Relaxed structures: AlBAsSb

A uniaxial stress strained AlBAsSb along [001]. Positive strain is tensile. Indices refer to the conventional cell of the ordered crystal (Pmm2). On the tetragonal axes of the simpler crystal in which As and Sb aren't told apart, [001] is of the type <001>. The atoms and the rest of the lattice relaxed, so that the only stress is the imposed one.

AlBAsSb (Pmm2), relaxed in BEEF-vdW (VASP):
{"group": "Pmm2", "cell": {"a": 3.849, "b": 3.894, "c": 5.723}, "sites": [["Al", "1d", 0.5, 0.5, 0.479], ["As", "1c", 0.5, 0, 0.2171], ["B", "1a", 0, 0, 0.0146], ["Sb", "1b", 0, 0.5, 0.7893]]}

AlBAsSb (Pmm2), +1.5% uniaxial strain along [001], relaxed in r2SCAN (our DFT code):
{"group": "Pmm2", "cell": {"a": 3.792, "b": 3.84, "c": 5.75}, "sites": [["Al", "1d", 0.5, 0.5, 0.479], ["As", "1c", 0.5, 0, 0.2172], ["B", "1a", 0, 0, 0.0147], ["Sb", "1b", 0, 0.5, 0.7891]]}

AlBAsSb (Pmm2), +1.5% uniaxial strain along [001], relaxed in PBEsol (our DFT code):
{"group": "Pmm2", "cell": {"a": 3.756, "b": 3.821, "c": 5.746}, "sites": [["Al", "1d", 0.5, 0.5, 0.4783], ["As", "1c", 0.5, 0, 0.2146], ["B", "1a", 0, 0, 0.0155], ["Sb", "1b", 0, 0.5, 0.7916]]}

AlBAsSb (Pmm2), +1.5% uniaxial strain along [001], relaxed in BEEF-vdW (VASP):
{"group": "Pmm2", "cell": {"a": 3.833, "b": 3.879, "c": 5.807}, "sites": [["Al", "1d", 0.5, 0.5, 0.4791], ["As", "1c", 0.5, 0, 0.2168], ["B", "1a", 0, 0, 0.0147], ["Sb", "1b", 0, 0.5, 0.7894]]}

AlBAsSb (Pmm2), +3% uniaxial strain along [001], relaxed in r2SCAN (our DFT code):
{"group": "Pmm2", "cell": {"a": 3.777, "b": 3.825, "c": 5.835}, "sites": [["Al", "1d", 0.5, 0.5, 0.4792], ["As", "1c", 0.5, 0, 0.2167], ["B", "1a", 0, 0, 0.0148], ["Sb", "1b", 0, 0.5, 0.7893]]}

AlBAsSb (Pmm2), +3% uniaxial strain along [001], relaxed in PBEsol (our DFT code):
{"group": "Pmm2", "cell": {"a": 3.731, "b": 3.807, "c": 5.831}, "sites": [["Al", "1d", 0.5, 0.5, 0.4778], ["As", "1c", 0.5, 0, 0.2144], ["B", "1a", 0, 0, 0.0157], ["Sb", "1b", 0, 0.5, 0.7921]]}

AlBAsSb (Pmm2), +3% uniaxial strain along [001], relaxed in BEEF-vdW (VASP):
{"group": "Pmm2", "cell": {"a": 3.817, "b": 3.864, "c": 5.893}, "sites": [["Al", "1d", 0.5, 0.5, 0.4792], ["As", "1c", 0.5, 0, 0.2164], ["B", "1a", 0, 0, 0.0148], ["Sb", "1b", 0, 0.5, 0.7896]]}

AlBAsSb (Pmm2), +4.5% uniaxial strain along [001], relaxed in r2SCAN (our DFT code):
{"group": "Pmm2", "cell": {"a": 3.763, "b": 3.812, "c": 5.92}, "sites": [["Al", "1d", 0.5, 0.5, 0.4792], ["As", "1c", 0.5, 0, 0.2164], ["B", "1a", 0, 0, 0.0148], ["Sb", "1b", 0, 0.5, 0.7895]]}

AlBAsSb (Pmm2), +4.5% uniaxial strain along [001], relaxed in PBEsol (our DFT code):
{"group": "Pmm2", "cell": {"a": 3.668, "b": 3.803, "c": 5.916}, "sites": [["Al", "1d", 0.5, 0.5, 0.4748], ["As", "1c", 0.5, 0, 0.2144], ["B", "1a", 0, 0, 0.0166], ["Sb", "1b", 0, 0.5, 0.7943]]}

AlBAsSb (Pmm2), +4.5% uniaxial strain along [001], relaxed in BEEF-vdW (VASP):
{"group": "Pmm2", "cell": {"a": 3.802, "b": 3.851, "c": 5.979}, "sites": [["Al", "1d", 0.5, 0.5, 0.4792], ["As", "1c", 0.5, 0, 0.216], ["B", "1a", 0, 0, 0.0149], ["Sb", "1b", 0, 0.5, 0.7899]]}

AlBAsSb (Pmm2), +4.5% uniaxial strain along [001], other dimensions held, relaxed in r2SCAN (our DFT code):
{"group": "Pmm2", "cell": {"a": 3.808, "b": 3.855, "c": 5.92}, "sites": [["Al", "1d", 0.5, 0.5, 0.4794], ["As", "1c", 0.5, 0, 0.2171], ["B", "1a", 0, 0, 0.0143], ["Sb", "1b", 0, 0.5, 0.7892]]}

AlBAsSb (Pmm2), +4.5% uniaxial strain along [001], other dimensions held, relaxed in PBEsol (our DFT code):
{"group": "Pmm2", "cell": {"a": 3.774, "b": 3.839, "c": 5.916}, "sites": [["Al", "1d", 0.5, 0.5, 0.4784], ["As", "1c", 0.5, 0, 0.2145], ["B", "1a", 0, 0, 0.0153], ["Sb", "1b", 0, 0.5, 0.7918]]}

AlBAsSb (Pmm2), +4.5% uniaxial strain along [001], other dimensions held, relaxed in BEEF-vdW (VASP):
{"group": "Pmm2", "cell": {"a": 3.85, "b": 3.894, "c": 5.979}, "sites": [["Al", "1d", 0.5, 0.5, 0.4795], ["As", "1c", 0.5, 0, 0.2167], ["B", "1a", 0, 0, 0.0143], ["Sb", "1b", 0, 0.5, 0.7895]]}
